Relaxed structures: RuIr

Films of RuIr with (100) faces were cut to different thicknesses. Each has the bulk's composition, and bare surfaces. Indices refer to the conventional cell of the ordered crystal (C2/m). On the cubic axes of the simpler crystal in which Ru and Ir aren't told apart, (100) is of the type {111}. The in-plane lattice was held at the bulk's, and all atoms relaxed.

RuIr (C2/m), relaxed in PBEsol:
{"group": "C2/m", "cell": {"a": 8.906, "b": 2.683, "c": 4.652, "beta": 99.99}, "sites": [["Ir", "4i", 0.1242, 0.5, 0.8719], ["Ru", "4i", 0.1254, 0, 0.3764]]}

The (100) surface of RuIr (C2/m), 4.4 Å film, relaxed in PBEsol:
4
Lattice="2.6831 0 0 0 4.6522 0 0 0 15.2003" pbc="T T F"
Ir 0 0.037 6.569
Ru 1.342 2.298 6.57
Ru 1.342 0.81 8.63
Ir 0 3.071 8.632

The (100) surface of RuIr (C2/m), 8.8 Å film, relaxed in PBEsol:
8
Lattice="2.6831 0 0 0 4.6522 0 0 0 19.5858" pbc="T T F"
Ir 0 0.028 6.56
Ru 1.342 2.309 6.567
Ru 1.342 0.785 8.706
Ir 0 3.091 8.684
Ru 0 1.551 10.88
Ir 1.342 3.897 10.902
Ru 0 0.026 13.018
Ir 1.342 2.307 13.025

The (100) surface of RuIr (C2/m), 13.2 Å film, relaxed in PBEsol:
12
Lattice="2.6831 0 0 0 4.6522 0 0 0 23.9713" pbc="T T F"
Ir 0 0.025 6.559
Ru 1.342 2.312 6.571
Ru 1.342 0.792 8.688
Ir 0 3.094 8.686
Ru 0 1.554 10.865
Ir 1.342 3.898 10.898
Ru 0 0.01 13.106
Ir 1.342 2.318 13.073
Ru 1.342 0.772 15.283
Ir 0 3.122 15.285
Ir 0 1.538 17.412
Ru 1.342 3.904 17.4

The (100) surface of RuIr (C2/m), 17.5 Å film, relaxed in PBEsol:
16
Lattice="2.6831 0 0 0 4.6522 0 0 0 28.3569" pbc="T T F"
Ir 0 0.021 6.562
Ru 1.342 2.308 6.569
Ru 1.342 0.786 8.686
Ir 0 3.092 8.686
Ru 0 1.552 10.874
Ir 1.342 3.895 10.899
Ru 0 0.013 13.09
Ir 1.342 2.318 13.074
Ru 1.342 0.779 15.267
Ir 0 3.125 15.283
Ir 0 1.549 17.458
Ru 1.342 3.891 17.483
Ru 0 0.005 19.671
Ir 1.342 2.352 19.671
Ir 1.342 0.771 21.795
Ru 0 3.135 21.788
